Relaxed structures: Ca2Rh

In Ca2Rh, every Rh atom was replaced by Ni or Pd. Each began in the structure of Ca2Rh, and the atoms and the lattice relaxed within its symmetry.

Ca2Rh (I4/mcm), relaxed in BEEF-vdW (VASP):
{"group": "I4/mcm", "cell": {"a": 7.083, "c": 6.358}, "sites": [["Ca", "8h", 0.1836, 0.3164, 0.5], ["Rh", "4a", 0, 0, 0.25]]}

Ca2Rh (I4/mcm), relaxed in LDA (GPAW):
{"group": "I4/mcm", "cell": {"a": 6.853, "c": 6.085}, "sites": [["Ca", "8h", 0.1834, 0.3166, 0.5], ["Rh", "4a", 0, 0, 0.25]]}

Ca2Ni (I4/mcm), unstable to distortion according to a learned potential, relaxed in BEEF-vdW (VASP):
{"group": "I4/mcm", "cell": {"a": 7.15, "c": 6.299}, "sites": [["Ca", "8h", 0.1798, 0.3202, 0.5], ["Ni", "4a", 0, 0, 0.25]]}

Ca2Ni (I4/mcm), unstable to distortion according to a learned potential, relaxed in LDA (GPAW):
{"group": "I4/mcm", "cell": {"a": 6.871, "c": 5.98}, "sites": [["Ca", "8h", 0.1807, 0.3193, 0.5], ["Ni", "4a", 0, 0, 0.25]]}

Ca2Ni (I4/mcm), unstable to distortion according to a learned potential, relaxed in r2SCAN (our DFT code):
{"group": "I4/mcm", "cell": {"a": 7.073, "c": 6.217}, "sites": [["Ca", "8h", 0.182, 0.318, 0.5], ["Ni", "4a", 0, 0, 0.25]]}

Ca2Pd (I4/mcm), relaxed in BEEF-vdW (VASP):
{"group": "I4/mcm", "cell": {"a": 7.3, "c": 6.429}, "sites": [["Ca", "8h", 0.1782, 0.3218, 0.5], ["Pd", "4a", 0, 0, 0.25]]}

Ca2Pd (I4/mcm), relaxed in LDA (GPAW):
{"group": "I4/mcm", "cell": {"a": 7.038, "c": 6.093}, "sites": [["Ca", "8h", 0.1786, 0.3214, 0.5], ["Pd", "4a", 0, 0, 0.25]]}

Ca2Pd (I4/mcm), relaxed in r2SCAN (our DFT code):
{"group": "I4/mcm", "cell": {"a": 7.204, "c": 6.328}, "sites": [["Ca", "8h", 0.1808, 0.3192, 0.5], ["Pd", "4a", 0, 0, 0.25]]}

Ca2Ni (I4/mcm), held on the lattice of Ca2Rh, relaxed in PBEsol (our DFT code):
{"group": "I4/mcm", "cell": {"a": 6.94, "c": 6.158}, "sites": [["Ca", "8h", 0.1814, 0.3186, 0.5], ["Ni", "4a", 0, 0, 0.25]]}

Ca2Ni (I4/mcm), held on the lattice of Ca2Rh, relaxed in BEEF-vdW (VASP):
{"group": "I4/mcm", "cell": {"a": 7.082, "c": 6.358}, "sites": [["Ca", "8h", 0.1809, 0.3191, 0.5], ["Ni", "4a", 0, 0, 0.25]]}

Ca2Ni (I4/mcm), held on the lattice of Ca2Rh, relaxed in LDA (GPAW):
{"group": "I4/mcm", "cell": {"a": 6.853, "c": 6.085}, "sites": [["Ca", "8h", 0.1822, 0.3178, 0.5], ["Ni", "4a", 0, 0, 0.25]]}

Ca2Ni (I4/mcm), held on the lattice of Ca2Rh, relaxed in r2SCAN (our DFT code):
{"group": "I4/mcm", "cell": {"a": 7.007, "c": 6.273}, "sites": [["Ca", "8h", 0.1829, 0.3171, 0.5], ["Ni", "4a", 0, 0, 0.25]]}
